SrMgCu4Sn2 (R-3m)

This crystal was derived from SrMgPd4Sn2 (R-3m) by replacing Pd by Cu.

Structure relaxed by r2SCAN in the program VASP. Relaxed separately: PBEsol (GPAW) and the machine-learned potential SevenNet-l3i5.

Computing times, on virtual CPUs of a shared Intel Xeon server
Method | k-points | One run
r2SCAN (VASP) | 9×9×9 | not given
PBEsol (GPAW) | 9×9×9 | 4.7 min on 8 CPUs
OFR2 (VASP) | 9×9×9 | not given
SevenNet-l3i5 | n/a | under 1 s on 1 CPU
One run is the wall time to compute the 8-atom cell from scratch, at fixed geometry with those k-points, plus any analysis of its bands, orbitals and charges, which differs between methods.

A machine-learned potential finds that this structure, once disturbed, distorts and gains at least 8 meV per atom. The density of states is a broadened average over interpolated bands, and can be 20% or more from the value at the Fermi level itself.

data_SrMgCu4Sn2
_symmetry_space_group_name_H-M 'R-3m'
_symmetry_Int_Tables_number 166
_cell_length_a 4.417
_cell_length_b 4.417
_cell_length_c 27.099
_cell_angle_alpha 90
_cell_angle_beta 90
_cell_angle_gamma 120
loop_
_atom_site_label
_atom_site_fract_x
_atom_site_fract_y
_atom_site_fract_z
Mg1 0 0 0.5
Sr1 0 0 0
Cu1 0 0 0.1342
Cu2 0 0 0.4078
Sn1 0 0 0.2414

Method | Formation energy (eV/atom) | Volume per atom (Å³) | Bulk modulus (GPa) | Density of states at E_F (states/eV per atom)
r2SCAN | −0.147 | 19.08 | n/a | 0.29
PBEsol | −0.166 | 18.65 | n/a | 0.30
SevenNet-l3i5 | −0.185 | 19.12 | 65 | n/a

It has no band gap in r2SCAN.

At 0 K, SevenNet-l3i5 finds a vibration that is very soft or unstable.